Computed properties of ZnGaAl (P4mm)

The starting structure is that of CuGa2 (P4/mmm), with Cu replaced by Zn and half of the Ga replaced by Al in one ordered arrangement.

We optimised the atoms and lattice with plane-wave PBEsol in VASP, keeping the symmetry. For comparison we relaxed it with the machine-learned potential PET-MAD-S 1.6 and LDA (GPAW).

Computing times, on virtual CPUs of a shared server
Method | k-points | One run
PBEsol (VASP) | 12×12×6 | not given
LDA (GPAW) | 12×12×6 | 34 s on 2 CPUs
r2SCAN (VASP) | 12×12×6 | not given
PET-MAD-S 1.6 | n/a | under 1 s on 1 CPU
One run is the wall time to compute the 3-atom cell from scratch, at fixed geometry with those k-points, plus any analysis of its bands, orbitals and charges, which differs between methods.

A machine-learned potential finds that this structure, once disturbed, distorts and gains at least 51 meV per atom. The density of states is a broadened average over interpolated bands, and can be 20% or more from the value at the Fermi level itself. The Fermi velocity is from interpolated bands, which at times puts it 10 to 20% too low.

The crystal is tetragonal (P4mm). Its primitive cell in JSON:
{"lattice_angstrom": [[2.7878, 0.0, 0.0], [0.0, 2.7878, 0.0], [0.0, 0.0, 6.5288]], "species": ["Al", "Zn", "Ga"], "fractional": [[0.5, 0.5, 0.2968], [0.0, 0.0, 0.0031], [0.5, 0.5, 0.7001]]}

At 0 K, PBEsol finds it unstable against strain. In PBEsol it is unstable against its elements.

Property | PBEsol | PET-MAD-S 1.6 | LDA
Formation energy (eV/atom) | 0.078 | 0.087 | 0.079
Volume per atom (Å³) | 16.91 | 17.01 | 16.39
Density of states at E_F (states/eV per atom) | 0.34 | n/a | 0.33
Highest phonon at Γ (cm⁻¹) | 256 | 305 | n/a
Mean Fermi velocity (10⁵ m/s) | 12.3 | n/a | 12.4

It has no band gap in PBEsol.